Relaxed structures: MgLa2GeO6

Hydrostatic pressure was applied to MgLa2GeO6. The atoms and the lattice relaxed at each pressure.

MgLa2GeO6 (R-3), relaxed in LDA (VASP):
{"group": "R-3", "cell": {"a": 5.475, "c": 13.159}, "sites": [["Ge", "3b", 0, 0, 0.5], ["La", "6c", 0, 0, 0.2506], ["Mg", "3a", 0, 0, 0], ["O", "18f", 0.0122, 0.4448, 0.2485]]}

MgLa2GeO6 (R-3), relaxed in PBE0 (our DFT code):
{"group": "R-3", "cell": {"a": 5.515, "c": 13.295}, "sites": [["Ge", "3b", 0, 0, 0.5], ["La", "6c", 0, 0, 0.2508], ["Mg", "3a", 0, 0, 0], ["O", "18f", 0.0156, 0.4472, 0.2477]]}

MgLa2GeO6 (R-3), at 5 GPa, relaxed in HSE06 (our DFT code):
{"group": "R-3", "cell": {"a": 5.463, "c": 13.169}, "sites": [["Ge", "3b", 0, 0, 0.5], ["La", "6c", 0, 0, 0.2505], ["Mg", "3a", 0, 0, 0], ["O", "18f", 0.0142, 0.4492, 0.2478]]}

MgLa2GeO6 (R-3), at 5 GPa, relaxed in PBEsol (our DFT code):
{"group": "R-3", "cell": {"a": 5.458, "c": 13.134}, "sites": [["Ge", "3b", 0, 0, 0.5], ["La", "6c", 0, 0, 0.2505], ["Mg", "3a", 0, 0, 0], ["O", "18f", 0.013, 0.4474, 0.2482]]}

MgLa2GeO6 (R-3), at 5 GPa, relaxed in r2SCAN (our DFT code):
{"group": "R-3", "cell": {"a": 5.469, "c": 13.212}, "sites": [["Ge", "3b", 0, 0, 0.5], ["La", "6c", 0, 0, 0.2504], ["Mg", "3a", 0, 0, 0], ["O", "18f", 0.0135, 0.452, 0.2478]]}

MgLa2GeO6 (R-3), at 5 GPa, relaxed in LDA (VASP):
{"group": "R-3", "cell": {"a": 5.427, "c": 13.045}, "sites": [["Ge", "3b", 0, 0, 0.5], ["La", "6c", 0, 0, 0.2504], ["Mg", "3a", 0, 0, 0], ["O", "18f", 0.011, 0.4469, 0.2486]]}

MgLa2GeO6 (R-3), at 5 GPa, relaxed in PBE0 (our DFT code):
{"group": "R-3", "cell": {"a": 5.463, "c": 13.172}, "sites": [["Ge", "3b", 0, 0, 0.5], ["La", "6c", 0, 0, 0.2505], ["Mg", "3a", 0, 0, 0], ["O", "18f", 0.0141, 0.4496, 0.2478]]}

MgLa2GeO6 (R-3), at 10 GPa, relaxed in HSE06 (our DFT code):
{"group": "R-3", "cell": {"a": 5.417, "c": 13.062}, "sites": [["Ge", "3b", 0, 0, 0.5], ["La", "6c", 0, 0, 0.2503], ["Mg", "3a", 0, 0, 0], ["O", "18f", 0.013, 0.4514, 0.2479]]}

MgLa2GeO6 (R-3), at 10 GPa, relaxed in PBEsol (our DFT code):
{"group": "R-3", "cell": {"a": 5.412, "c": 13.025}, "sites": [["Ge", "3b", 0, 0, 0.5], ["La", "6c", 0, 0, 0.2502], ["Mg", "3a", 0, 0, 0], ["O", "18f", 0.0119, 0.4497, 0.2483]]}

MgLa2GeO6 (R-3), at 10 GPa, relaxed in r2SCAN (our DFT code):
{"group": "R-3", "cell": {"a": 5.423, "c": 13.106}, "sites": [["Ge", "3b", 0, 0, 0.5], ["La", "6c", 0, 0, 0.2502], ["Mg", "3a", 0, 0, 0], ["O", "18f", 0.0123, 0.4542, 0.2479]]}

MgLa2GeO6 (R-3), at 10 GPa, relaxed in LDA (VASP):
{"group": "R-3", "cell": {"a": 5.385, "c": 12.946}, "sites": [["Ge", "3b", 0, 0, 0.5], ["La", "6c", 0, 0, 0.2502], ["Mg", "3a", 0, 0, 0], ["O", "18f", 0.0099, 0.4488, 0.2487]]}

MgLa2GeO6 (R-3), at 10 GPa, relaxed in PBE0 (our DFT code):
{"group": "R-3", "cell": {"a": 5.418, "c": 13.065}, "sites": [["Ge", "3b", 0, 0, 0.5], ["La", "6c", 0, 0, 0.2503], ["Mg", "3a", 0, 0, 0], ["O", "18f", 0.013, 0.4518, 0.2479]]}

MgLa2GeO6 (R-3), at 15 GPa, relaxed in HSE06 (our DFT code):
{"group": "R-3", "cell": {"a": 5.376, "c": 12.967}, "sites": [["Ge", "3b", 0, 0, 0.5], ["La", "6c", 0, 0, 0.2501], ["Mg", "3a", 0, 0, 0], ["O", "18f", 0.012, 0.4535, 0.248]]}

MgLa2GeO6 (R-3), at 15 GPa, relaxed in PBEsol (our DFT code):
{"group": "R-3", "cell": {"a": 5.369, "c": 12.93}, "sites": [["Ge", "3b", 0, 0, 0.5], ["La", "6c", 0, 0, 0.2501], ["Mg", "3a", 0, 0, 0], ["O", "18f", 0.0109, 0.4517, 0.2484]]}

MgLa2GeO6 (R-3), at 15 GPa, relaxed in r2SCAN (our DFT code):
{"group": "R-3", "cell": {"a": 5.382, "c": 13.012}, "sites": [["Ge", "3b", 0, 0, 0.5], ["La", "6c", 0, 0, 0.2501], ["Mg", "3a", 0, 0, 0], ["O", "18f", 0.0114, 0.4564, 0.248]]}

MgLa2GeO6 (R-3), at 15 GPa, relaxed in LDA (VASP):
{"group": "R-3", "cell": {"a": 5.346, "c": 12.859}, "sites": [["Ge", "3b", 0, 0, 0.5], ["La", "6c", 0, 0, 0.25], ["Mg", "3a", 0, 0, 0], ["O", "18f", 0.009, 0.4505, 0.2488]]}

MgLa2GeO6 (R-3), at 15 GPa, relaxed in PBE0 (our DFT code):
{"group": "R-3", "cell": {"a": 5.376, "c": 12.971}, "sites": [["Ge", "3b", 0, 0, 0.5], ["La", "6c", 0, 0, 0.2501], ["Mg", "3a", 0, 0, 0], ["O", "18f", 0.012, 0.4539, 0.248]]}

MgLa2GeO6 (R-3), at 20 GPa, relaxed in HSE06 (our DFT code):
{"group": "R-3", "cell": {"a": 5.338, "c": 12.883}, "sites": [["Ge", "3b", 0, 0, 0.5], ["La", "6c", 0, 0, 0.25], ["Mg", "3a", 0, 0, 0], ["O", "18f", 0.0111, 0.4554, 0.2481]]}

MgLa2GeO6 (R-3), at 20 GPa, relaxed in PBEsol (our DFT code):
{"group": "R-3", "cell": {"a": 5.331, "c": 12.845}, "sites": [["Ge", "3b", 0, 0, 0.5], ["La", "6c", 0, 0, 0.25], ["Mg", "3a", 0, 0, 0], ["O", "18f", 0.0101, 0.4537, 0.2485]]}

MgLa2GeO6 (R-3), at 20 GPa, relaxed in r2SCAN (our DFT code):
{"group": "R-3", "cell": {"a": 5.344, "c": 12.929}, "sites": [["Ge", "3b", 0, 0, 0.5], ["La", "6c", 0, 0, 0.25], ["Mg", "3a", 0, 0, 0], ["O", "18f", 0.0106, 0.4583, 0.2482]]}

MgLa2GeO6 (R-3), at 20 GPa, relaxed in LDA (VASP):
{"group": "R-3", "cell": {"a": 5.311, "c": 12.78}, "sites": [["Ge", "3b", 0, 0, 0.5], ["La", "6c", 0, 0, 0.2499], ["Mg", "3a", 0, 0, 0], ["O", "18f", 0.0082, 0.4521, 0.2489]]}

MgLa2GeO6 (R-3), at 20 GPa, relaxed in PBE0 (our DFT code):
{"group": "R-3", "cell": {"a": 5.338, "c": 12.887}, "sites": [["Ge", "3b", 0, 0, 0.5], ["La", "6c", 0, 0, 0.25], ["Mg", "3a", 0, 0, 0], ["O", "18f", 0.0111, 0.4558, 0.2481]]}
